Relaxed structures: LiTaO3

One point defect at a time was put into LiTaO3: Li vacancy; Li-on-Ta antisite. The perfect cell has 40 atoms. Its lattice was held, and the atoms relaxed.

A neutral Li vacancy in LiTaO3 (R3c), 40-atom cell, spin-polarized, relaxed in PBEsol (VASP):
{"group": "R3", "cell": {"a": 10.289, "c": 13.779}, "sites": [["Li", "3a", 0, 0, 0.2229], ["Li", "9b", 0.1671, 0.3358, 0.0511], ["Li", "9b", 0.1675, 0.3382, 0.5506], ["O", "9b", 0.0232, 0.3532, 0.9316], ["O", "9b", 0.0233, 0.6684, 0.4293], ["O", "9b", 0.0252, 0.8529, 0.9306], ["O", "9b", 0.0258, 0.1692, 0.4281], ["O", "9b", 0.1385, 0.4618, 0.4341], ["O", "9b", 0.1489, 0.6729, 0.9321], ["O", "9b", 0.1599, 0.0172, 0.0977], ["O", "9b", 0.1648, 0.1488, 0.5925], ["Ta", "3a", 0, 0, 0.0016], ["Ta", "3a", 0, 0, 0.505], ["Ta", "9b", 0.1675, 0.3358, 0.8363], ["Ta", "9b", 0.1679, 0.8295, 0.3349]]}

A neutral Li-on-Ta antisite in LiTaO3 (R3c), 40-atom cell, relaxed in PBEsol (VASP):
{"group": "R3", "cell": {"a": 10.289, "c": 13.779}, "sites": [["Li", "3a", 0, 0, 0.0013], ["Li", "3a", 0, 0, 0.1992], ["Li", "3a", 0, 0, 0.7161], ["Li", "9b", 0.0183, 0.5096, 0.7168], ["Li", "9b", 0.1665, 0.3336, 0.5572], ["O", "9b", 0.0214, 0.6707, 0.4267], ["O", "9b", 0.0223, 0.3499, 0.9312], ["O", "9b", 0.0232, 0.1725, 0.4303], ["O", "9b", 0.0249, 0.8389, 0.9316], ["O", "9b", 0.1476, 0.6673, 0.9283], ["O", "9b", 0.1514, 0.4784, 0.4303], ["O", "9b", 0.1616, 0.141, 0.5964], ["O", "9b", 0.1634, 0.0181, 0.1048], ["Ta", "3a", 0, 0, 0.5001], ["Ta", "9b", 0.0011, 0.5013, 0.002], ["Ta", "9b", 0.0062, 0.5047, 0.5036]]}
